Relaxed structures: ZrSiTe

In ZrSiTe, every Te atom was replaced by S or Se. Each began in the structure of ZrSiTe, and the atoms and the lattice relaxed within its symmetry.

ZrSiS (P4/nmm), relaxed in PBE+D3(BJ) (VASP):
{"group": "P4/nmm", "origin": 2, "cell": {"a": 3.521, "c": 8.017}, "sites": [["S", "2c", 0.25, 0.25, 0.878], ["Si", "2b", 0.25, 0.75, 0.5], ["Zr", "2c", 0.25, 0.25, 0.2297]]}

ZrSiSe (P4/nmm), relaxed in PBE+D3(BJ) (VASP):
{"group": "P4/nmm", "origin": 2, "cell": {"a": 3.59, "c": 8.361}, "sites": [["Se", "2c", 0.25, 0.25, 0.8789], ["Si", "2b", 0.25, 0.75, 0.5], ["Zr", "2c", 0.25, 0.25, 0.2446]]}

ZrSiSe (P4/nmm), held on the lattice of ZrSiTe, relaxed in PBE+D3(BJ) (VASP):
{"group": "P4/nmm", "origin": 2, "cell": {"a": 3.715, "c": 8.917}, "sites": [["Se", "2c", 0.25, 0.25, 0.8596], ["Si", "2b", 0.25, 0.75, 0.5], ["Zr", "2c", 0.25, 0.25, 0.2578]]}
